Relaxed structures: CrN2

In CrN2, every N atom was replaced by P or As. Each began in the structure of CrN2, and the atoms and the lattice relaxed within its symmetry.

CrN2 (P63/mmc), relaxed in SOGGA11 (VASP):
{"group": "P6_3/mmc", "cell": {"a": 2.712, "c": 7.315}, "sites": [["Cr", "2c", "1/3", "2/3", 0.25], ["N", "4e", 0, 0, 0.0905]]}

CrN2 (P63/mmc), relaxed in optB88-vdW+U (VASP):
{"group": "P6_3/mmc", "cell": {"a": 2.743, "c": 7.379}, "sites": [["Cr", "2c", "1/3", "2/3", 0.25], ["N", "4e", 0, 0, 0.0908]]}

CrN2 (P63/mmc), relaxed in r2SCAN0 (our DFT code):
{"group": "P6_3/mmc", "cell": {"a": 2.682, "c": 7.237}, "sites": [["Cr", "2c", "1/3", "2/3", 0.25], ["N", "4e", 0, 0, 0.0922]]}

CrP2 (P63/mmc), relaxed in SOGGA11 (VASP):
{"group": "P6_3/mmc", "cell": {"a": 3.227, "c": 9.813}, "sites": [["Cr", "2c", "1/3", "2/3", 0.25], ["P", "4e", 0, 0, 0.1094]]}

CrP2 (P63/mmc), relaxed in optB88-vdW+U (VASP):
{"group": "P6_3/mmc", "cell": {"a": 3.234, "c": 9.801}, "sites": [["Cr", "2c", "1/3", "2/3", 0.25], ["P", "4e", 0, 0, 0.1112]]}

CrP2 (P63/mmc), relaxed in r2SCAN0 (our DFT code):
{"group": "P6_3/mmc", "cell": {"a": 3.156, "c": 9.609}, "sites": [["Cr", "2c", "1/3", "2/3", 0.25], ["P", "4e", 0, 0, 0.1121]]}

CrAs2 (P63/mmc), relaxed in SOGGA11 (VASP):
{"group": "P6_3/mmc", "cell": {"a": 3.366, "c": 10.668}, "sites": [["As", "4e", 0, 0, 0.113], ["Cr", "2c", "1/3", "2/3", 0.25]]}

CrAs2 (P63/mmc), relaxed in optB88-vdW+U (VASP):
{"group": "P6_3/mmc", "cell": {"a": 3.387, "c": 10.752}, "sites": [["As", "4e", 0, 0, 0.1158], ["Cr", "2c", "1/3", "2/3", 0.25]]}

CrAs2 (P63/mmc), relaxed in MS2 (GPAW):
{"group": "P6_3/mmc", "cell": {"a": 3.319, "c": 10.566}, "sites": [["As", "4e", 0, 0, 0.1145], ["Cr", "2c", "1/3", "2/3", 0.25]]}

CrAs2 (P63/mmc), relaxed in r2SCAN0 (our DFT code):
{"group": "P6_3/mmc", "cell": {"a": 3.306, "c": 10.382}, "sites": [["As", "4e", 0, 0, 0.115], ["Cr", "2c", "1/3", "2/3", 0.25]]}
